Relaxed structures: Ga3Al3P2Sb4

A uniaxial stress strained Ga3Al3P2Sb4 along [11-20]. Positive strain is tensile. Indices refer to the conventional cell of the ordered crystal (P3m1). The atoms and the rest of the lattice relaxed, so that the only stress is the imposed one.

Ga3Al3P2Sb4 (P3m1), relaxed in LDA (VASP):
{"group": "P3m1", "cell": {"a": 4.137, "c": 20.525}, "sites": [["Al", "1b", "1/3", "2/3", 0.3483], ["Al", "1b", "1/3", "2/3", 0.9956], ["Al", "1c", "2/3", "1/3", 0.4954], ["Ga", "1b", "1/3", "2/3", 0.6721], ["Ga", "1c", "2/3", "1/3", 0.1718], ["Ga", "1c", "2/3", "1/3", 0.8187], ["P", "1b", "1/3", "2/3", 0.4636], ["P", "1b", "1/3", "2/3", 0.7867], ["Sb", "1b", "1/3", "2/3", 0.125], ["Sb", "1c", "2/3", "1/3", 0.2989], ["Sb", "1c", "2/3", "1/3", 0.6247], ["Sb", "1c", "2/3", "1/3", 0.9472]]}

Ga3Al3P2Sb4 (P3m1), relaxed in GAM (VASP):
{"group": "P3m1", "cell": {"a": 4.247, "c": 21.082}, "sites": [["Al", "1b", "1/3", "2/3", 0.3498], ["Al", "1b", "1/3", "2/3", 0.9955], ["Al", "1c", "2/3", "1/3", 0.4947], ["Ga", "1b", "1/3", "2/3", 0.6715], ["Ga", "1c", "2/3", "1/3", 0.1724], ["Ga", "1c", "2/3", "1/3", 0.8186], ["P", "1b", "1/3", "2/3", 0.4628], ["P", "1b", "1/3", "2/3", 0.7854], ["Sb", "1b", "1/3", "2/3", 0.1244], ["Sb", "1c", "2/3", "1/3", 0.3012], ["Sb", "1c", "2/3", "1/3", 0.6231], ["Sb", "1c", "2/3", "1/3", 0.9487]]}

Ga3Al3P2Sb4 (P3m1), relaxed in HSE06 (our DFT code):
{"group": "P3m1", "cell": {"a": 4.177, "c": 20.706}, "sites": [["Al", "1b", "1/3", "2/3", 0.3474], ["Al", "1b", "1/3", "2/3", 0.9965], ["Al", "1c", "2/3", "1/3", 0.4947], ["Ga", "1b", "1/3", "2/3", 0.6709], ["Ga", "1c", "2/3", "1/3", 0.1717], ["Ga", "1c", "2/3", "1/3", 0.8207], ["P", "1b", "1/3", "2/3", 0.4627], ["P", "1b", "1/3", "2/3", 0.7861], ["Sb", "1b", "1/3", "2/3", 0.1253], ["Sb", "1c", "2/3", "1/3", 0.2994], ["Sb", "1c", "2/3", "1/3", 0.6237], ["Sb", "1c", "2/3", "1/3", 0.949]]}

Ga3Al3P2Sb4 (P3m1), -1.5% uniaxial strain along [11-20], relaxed in r2SCAN (our DFT code):
{"group": "Cm", "cell": {"a": 7.276, "b": 4.116, "c": 20.757, "beta": 90.0}, "sites": [["Al", "2a", 0.1662, 0.5, 0.9958], ["Al", "2a", 0.1663, 0.5, 0.3481], ["Al", "2a", 0.3324, 0, 0.4955], ["Ga", "2a", 0.1665, 0.5, 0.6721], ["Ga", "2a", 0.3321, 0, 0.8193], ["Ga", "2a", 0.3348, 0, 0.172], ["P", "2a", 0.1645, 0.5, 0.463], ["P", "2a", 0.1646, 0.5, 0.7865], ["Sb", "2a", 0.1651, 0.5, 0.1247], ["Sb", "2a", 0.3357, 0, 0.9478], ["Sb", "2a", 0.3358, 0, 0.6242], ["Sb", "2a", 0.3359, 0, 0.299]]}

Ga3Al3P2Sb4 (P3m1), -1.5% uniaxial strain along [11-20], relaxed in PBEsol (our DFT code):
{"group": "Cm", "cell": {"a": 7.253, "b": 4.102, "c": 20.687, "beta": 90.0}, "sites": [["Al", "2a", 0.1663, 0.5, 0.6515], ["Al", "2a", 0.1664, 0.5, 0.0042], ["Al", "2a", 0.3323, 0, 0.5047], ["Ga", "2a", 0.1665, 0.5, 0.3279], ["Ga", "2a", 0.3321, 0, 0.1812], ["Ga", "2a", 0.3348, 0, 0.8279], ["P", "2a", 0.1642, 0.5, 0.5365], ["P", "2a", 0.1643, 0.5, 0.2134], ["Sb", "2a", 0.1651, 0.5, 0.8753], ["Sb", "2a", 0.336, 0, 0.3759], ["Sb", "2a", 0.336, 0, 0.0527], ["Sb", "2a", 0.3361, 0, 0.7009]]}

Ga3Al3P2Sb4 (P3m1), -1.5% uniaxial strain along [11-20], relaxed in LDA (VASP):
{"group": "Cm", "cell": {"a": 7.205, "b": 4.075, "c": 20.567, "beta": 90.01}, "sites": [["Al", "2a", 0.1663, 0.5, 0.6515], ["Al", "2a", 0.1664, 0.5, 0.0042], ["Al", "2a", 0.3323, 0, 0.5044], ["Ga", "2a", 0.1664, 0.5, 0.3277], ["Ga", "2a", 0.3319, 0, 0.1813], ["Ga", "2a", 0.3351, 0, 0.828], ["P", "2a", 0.1642, 0.5, 0.2134], ["P", "2a", 0.1642, 0.5, 0.5364], ["Sb", "2a", 0.1653, 0.5, 0.8752], ["Sb", "2a", 0.3358, 0, 0.3755], ["Sb", "2a", 0.336, 0, 0.0531], ["Sb", "2a", 0.3361, 0, 0.7013]]}

Ga3Al3P2Sb4 (P3m1), -0.75% uniaxial strain along [11-20], relaxed in r2SCAN (our DFT code):
{"group": "Cm", "cell": {"a": 7.259, "b": 4.147, "c": 20.736, "beta": 90.0}, "sites": [["Al", "2a", 0.1661, 0.5, 0.9957], ["Al", "2a", 0.1663, 0.5, 0.348], ["Al", "2a", 0.3329, 0, 0.4954], ["Ga", "2a", 0.1664, 0.5, 0.672], ["Ga", "2a", 0.3327, 0, 0.8193], ["Ga", "2a", 0.3347, 0, 0.1719], ["P", "2a", 0.1656, 0.5, 0.7865], ["P", "2a", 0.1657, 0.5, 0.463], ["Sb", "2a", 0.1662, 0.5, 0.1247], ["Sb", "2a", 0.3343, 0, 0.948], ["Sb", "2a", 0.3345, 0, 0.6243], ["Sb", "2a", 0.3347, 0, 0.2991]]}

Ga3Al3P2Sb4 (P3m1), -0.75% uniaxial strain along [11-20], relaxed in PBEsol (our DFT code):
{"group": "Cm", "cell": {"a": 7.236, "b": 4.133, "c": 20.665, "beta": 90.0}, "sites": [["Al", "2a", 0.1661, 0.5, 0.0043], ["Al", "2a", 0.1662, 0.5, 0.6516], ["Al", "2a", 0.3329, 0, 0.5048], ["Ga", "2a", 0.1664, 0.5, 0.328], ["Ga", "2a", 0.3327, 0, 0.1812], ["Ga", "2a", 0.3348, 0, 0.828], ["P", "2a", 0.1655, 0.5, 0.2134], ["P", "2a", 0.1655, 0.5, 0.5365], ["Sb", "2a", 0.1662, 0.5, 0.8752], ["Sb", "2a", 0.3344, 0, 0.0525], ["Sb", "2a", 0.3346, 0, 0.3758], ["Sb", "2a", 0.3347, 0, 0.7008]]}

Ga3Al3P2Sb4 (P3m1), -0.75% uniaxial strain along [11-20], relaxed in LDA (VASP):
{"group": "Cm", "cell": {"a": 7.187, "b": 4.106, "c": 20.545, "beta": 90.0}, "sites": [["Al", "2a", 0.1662, 0.5, 0.0043], ["Al", "2a", 0.1663, 0.5, 0.6516], ["Al", "2a", 0.3329, 0, 0.5045], ["Ga", "2a", 0.1663, 0.5, 0.3278], ["Ga", "2a", 0.3325, 0, 0.1813], ["Ga", "2a", 0.3348, 0, 0.8281], ["P", "2a", 0.1653, 0.5, 0.2134], ["P", "2a", 0.1655, 0.5, 0.5364], ["Sb", "2a", 0.1664, 0.5, 0.8751], ["Sb", "2a", 0.3345, 0, 0.053], ["Sb", "2a", 0.3345, 0, 0.3754], ["Sb", "2a", 0.3347, 0, 0.7012]]}

Ga3Al3P2Sb4 (P3m1), -0.75% uniaxial strain along [11-20], relaxed in HSE06 (our DFT code):
{"group": "Cm", "cell": {"a": 7.244, "b": 4.146, "c": 20.731, "beta": 90.01}, "sites": [["Al", "2a", 0.167, 0.5, 0.6525], ["Al", "2a", 0.1678, 0.5, 0.0034], ["Al", "2a", 0.3323, 0, 0.5053], ["Ga", "2a", 0.1676, 0.5, 0.329], ["Ga", "2a", 0.3323, 0, 0.8282], ["Ga", "2a", 0.3324, 0, 0.1793], ["P", "2a", 0.1651, 0.5, 0.5373], ["P", "2a", 0.1656, 0.5, 0.2139], ["Sb", "2a", 0.165, 0.5, 0.8749], ["Sb", "2a", 0.3346, 0, 0.7007], ["Sb", "2a", 0.3349, 0, 0.3764], ["Sb", "2a", 0.3354, 0, 0.0512]]}

Ga3Al3P2Sb4 (P3m1), +0.75% uniaxial strain along [11-20], relaxed in r2SCAN (our DFT code):
{"group": "Cm", "cell": {"a": 7.215, "b": 4.21, "c": 20.701, "beta": 90.01}, "sites": [["Al", "2a", 0.1663, 0.5, 0.4953], ["Al", "2a", 0.3327, 0, 0.9956], ["Al", "2a", 0.333, 0, 0.3478], ["Ga", "2a", 0.1661, 0.5, 0.8193], ["Ga", "2a", 0.168, 0.5, 0.1717], ["Ga", "2a", 0.333, 0, 0.6718], ["P", "2a", 0.3323, 0, 0.7866], ["P", "2a", 0.3323, 0, 0.463], ["Sb", "2a", 0.1676, 0.5, 0.9482], ["Sb", "2a", 0.1678, 0.5, 0.6244], ["Sb", "2a", 0.1681, 0.5, 0.2993], ["Sb", "2a", 0.3328, 0, 0.1249]]}

Ga3Al3P2Sb4 (P3m1), +0.75% uniaxial strain along [11-20], relaxed in PBEsol (our DFT code):
{"group": "Cm", "cell": {"a": 7.19, "b": 4.195, "c": 20.625, "beta": 90.0}, "sites": [["Al", "2a", 0.1662, 0.5, 0.5049], ["Al", "2a", 0.3328, 0, 0.0044], ["Al", "2a", 0.333, 0, 0.6518], ["Ga", "2a", 0.166, 0.5, 0.1812], ["Ga", "2a", 0.1681, 0.5, 0.8282], ["Ga", "2a", 0.3331, 0, 0.3282], ["P", "2a", 0.3321, 0, 0.2133], ["P", "2a", 0.3321, 0, 0.5364], ["Sb", "2a", 0.1677, 0.5, 0.0522], ["Sb", "2a", 0.168, 0.5, 0.3757], ["Sb", "2a", 0.1681, 0.5, 0.7006], ["Sb", "2a", 0.3328, 0, 0.8751]]}

Ga3Al3P2Sb4 (P3m1), +0.75% uniaxial strain along [11-20], relaxed in LDA (VASP):
{"group": "Cm", "cell": {"a": 7.143, "b": 4.168, "c": 20.504, "beta": 90.0}, "sites": [["Al", "2a", 0.1662, 0.5, 0.5047], ["Al", "2a", 0.333, 0, 0.0045], ["Al", "2a", 0.3331, 0, 0.6518], ["Ga", "2a", 0.1658, 0.5, 0.1813], ["Ga", "2a", 0.168, 0.5, 0.8283], ["Ga", "2a", 0.3331, 0, 0.328], ["P", "2a", 0.332, 0, 0.2133], ["P", "2a", 0.3321, 0, 0.5363], ["Sb", "2a", 0.1679, 0.5, 0.0527], ["Sb", "2a", 0.1679, 0.5, 0.3752], ["Sb", "2a", 0.1681, 0.5, 0.701], ["Sb", "2a", 0.3329, 0, 0.875]]}

Ga3Al3P2Sb4 (P3m1), +0.75% uniaxial strain along [11-20], relaxed in HSE06 (our DFT code):
{"group": "Cm", "cell": {"a": 7.225, "b": 4.208, "c": 20.679, "beta": 90.0}, "sites": [["Al", "2a", 0.1656, 0.5, 0.5054], ["Al", "2a", 0.3337, 0, 0.6527], ["Al", "2a", 0.3344, 0, 0.0036], ["Ga", "2a", 0.1655, 0.5, 0.8284], ["Ga", "2a", 0.1658, 0.5, 0.1793], ["Ga", "2a", 0.3344, 0, 0.3293], ["P", "2a", 0.3318, 0, 0.5373], ["P", "2a", 0.3323, 0, 0.2138], ["Sb", "2a", 0.1679, 0.5, 0.7005], ["Sb", "2a", 0.1682, 0.5, 0.3762], ["Sb", "2a", 0.1686, 0.5, 0.0507], ["Sb", "2a", 0.3317, 0, 0.8746]]}

Ga3Al3P2Sb4 (P3m1), +1.5% uniaxial strain along [11-20], relaxed in r2SCAN (our DFT code):
{"group": "Cm", "cell": {"a": 7.199, "b": 4.241, "c": 20.679, "beta": 90.01}, "sites": [["Al", "2a", 0.1656, 0.5, 0.4952], ["Al", "2a", 0.3329, 0, 0.9955], ["Al", "2a", 0.3331, 0, 0.3477], ["Ga", "2a", 0.1654, 0.5, 0.8193], ["Ga", "2a", 0.168, 0.5, 0.1716], ["Ga", "2a", 0.3331, 0, 0.6717], ["P", "2a", 0.3312, 0, 0.4631], ["P", "2a", 0.3313, 0, 0.7866], ["Sb", "2a", 0.1691, 0.5, 0.9484], ["Sb", "2a", 0.1691, 0.5, 0.6245], ["Sb", "2a", 0.1695, 0.5, 0.2994], ["Sb", "2a", 0.3316, 0, 0.125]]}

Ga3Al3P2Sb4 (P3m1), +1.5% uniaxial strain along [11-20], relaxed in PBEsol (our DFT code):
{"group": "Cm", "cell": {"a": 7.172, "b": 4.227, "c": 20.602, "beta": 90.0}, "sites": [["Al", "2a", 0.1655, 0.5, 0.505], ["Al", "2a", 0.3331, 0, 0.0045], ["Al", "2a", 0.3331, 0, 0.6519], ["Ga", "2a", 0.1653, 0.5, 0.1812], ["Ga", "2a", 0.168, 0.5, 0.8283], ["Ga", "2a", 0.3333, 0, 0.3283], ["P", "2a", 0.3307, 0, 0.5364], ["P", "2a", 0.331, 0, 0.2132], ["Sb", "2a", 0.1694, 0.5, 0.052], ["Sb", "2a", 0.1694, 0.5, 0.3756], ["Sb", "2a", 0.1696, 0.5, 0.7005], ["Sb", "2a", 0.3315, 0, 0.875]]}

Ga3Al3P2Sb4 (P3m1), +1.5% uniaxial strain along [11-20], relaxed in LDA (VASP):
{"group": "Cm", "cell": {"a": 7.125, "b": 4.199, "c": 20.481, "beta": 90.0}, "sites": [["Al", "2a", 0.1655, 0.5, 0.5047], ["Al", "2a", 0.3331, 0, 0.0045], ["Al", "2a", 0.3331, 0, 0.6519], ["Ga", "2a", 0.1651, 0.5, 0.1813], ["Ga", "2a", 0.1682, 0.5, 0.8284], ["Ga", "2a", 0.3332, 0, 0.3281], ["P", "2a", 0.3308, 0, 0.2132], ["P", "2a", 0.3308, 0, 0.5363], ["Sb", "2a", 0.1694, 0.5, 0.3752], ["Sb", "2a", 0.1694, 0.5, 0.0525], ["Sb", "2a", 0.1697, 0.5, 0.7009], ["Sb", "2a", 0.3317, 0, 0.8749]]}

Ga3Al3P2Sb4 (P3m1), +1.5% uniaxial strain along [11-20], relaxed in GAM (VASP):
{"group": "Cm", "cell": {"a": 7.32, "b": 4.31, "c": 21.047, "beta": 90.03}, "sites": [["Al", "2a", 0.1653, 0.5, 0.4946], ["Al", "2a", 0.3327, 0, 0.9953], ["Al", "2a", 0.3333, 0, 0.3496], ["Ga", "2a", 0.1651, 0.5, 0.8186], ["Ga", "2a", 0.168, 0.5, 0.1721], ["Ga", "2a", 0.3334, 0, 0.6714], ["P", "2a", 0.3316, 0, 0.7855], ["P", "2a", 0.3319, 0, 0.4628], ["Sb", "2a", 0.1685, 0.5, 0.9489], ["Sb", "2a", 0.1691, 0.5, 0.6233], ["Sb", "2a", 0.1694, 0.5, 0.3013], ["Sb", "2a", 0.3317, 0, 0.1245]]}

Ga3Al3P2Sb4 (P3m1), +1.5% uniaxial strain along [11-20], other dimensions held, relaxed in r2SCAN (our DFT code):
{"group": "Cm", "cell": {"a": 7.238, "b": 4.241, "c": 20.719, "beta": 90.0}, "sites": [["Al", "2a", 0.166, 0.5, 0.4952], ["Al", "2a", 0.3328, 0, 0.9955], ["Al", "2a", 0.3331, 0, 0.3476], ["Ga", "2a", 0.1657, 0.5, 0.8193], ["Ga", "2a", 0.168, 0.5, 0.1716], ["Ga", "2a", 0.3331, 0, 0.6717], ["P", "2a", 0.3319, 0, 0.7866], ["P", "2a", 0.3319, 0, 0.463], ["Sb", "2a", 0.1682, 0.5, 0.9485], ["Sb", "2a", 0.1684, 0.5, 0.6245], ["Sb", "2a", 0.1687, 0.5, 0.2994], ["Sb", "2a", 0.3323, 0, 0.125]]}

Ga3Al3P2Sb4 (P3m1), +1.5% uniaxial strain along [11-20], other dimensions held, relaxed in PBEsol (our DFT code):
{"group": "Cm", "cell": {"a": 7.213, "b": 4.227, "c": 20.645, "beta": 90.0}, "sites": [["Al", "2a", 0.1659, 0.5, 0.495], ["Al", "2a", 0.3329, 0, 0.9955], ["Al", "2a", 0.3331, 0, 0.348], ["Ga", "2a", 0.1657, 0.5, 0.8189], ["Ga", "2a", 0.168, 0.5, 0.1717], ["Ga", "2a", 0.3332, 0, 0.6716], ["P", "2a", 0.3316, 0, 0.4635], ["P", "2a", 0.3317, 0, 0.7867], ["Sb", "2a", 0.1684, 0.5, 0.9481], ["Sb", "2a", 0.1686, 0.5, 0.6244], ["Sb", "2a", 0.1688, 0.5, 0.2996], ["Sb", "2a", 0.3323, 0, 0.1251]]}

Ga3Al3P2Sb4 (P3m1), +1.5% uniaxial strain along [11-20], other dimensions held, relaxed in LDA (VASP):
{"group": "Cm", "cell": {"a": 7.165, "b": 4.199, "c": 20.526, "beta": 90.0}, "sites": [["Al", "2a", 0.166, 0.5, 0.4953], ["Al", "2a", 0.333, 0, 0.9954], ["Al", "2a", 0.3331, 0, 0.348], ["Ga", "2a", 0.1655, 0.5, 0.8187], ["Ga", "2a", 0.168, 0.5, 0.1716], ["Ga", "2a", 0.3332, 0, 0.6718], ["P", "2a", 0.3316, 0, 0.7867], ["P", "2a", 0.3316, 0, 0.4636], ["Sb", "2a", 0.1685, 0.5, 0.9476], ["Sb", "2a", 0.1685, 0.5, 0.6249], ["Sb", "2a", 0.1688, 0.5, 0.2991], ["Sb", "2a", 0.3323, 0, 0.1252]]}

Ga3Al3P2Sb4 (P3m1), +1.5% uniaxial strain along [11-20], other dimensions held, relaxed in HSE06 (our DFT code):
{"group": "Cm", "cell": {"a": 7.235, "b": 4.239, "c": 20.706, "beta": 90.0}, "sites": [["Al", "2a", 0.1646, 0.5, 0.4945], ["Al", "2a", 0.334, 0, 0.347], ["Al", "2a", 0.3351, 0, 0.9964], ["Ga", "2a", 0.1646, 0.5, 0.821], ["Ga", "2a", 0.1651, 0.5, 0.1714], ["Ga", "2a", 0.3353, 0, 0.6704], ["P", "2a", 0.3306, 0, 0.4626], ["P", "2a", 0.3312, 0, 0.786], ["Sb", "2a", 0.1689, 0.5, 0.2996], ["Sb", "2a", 0.1697, 0.5, 0.6239], ["Sb", "2a", 0.17, 0.5, 0.9496], ["Sb", "2a", 0.3307, 0, 0.1255]]}
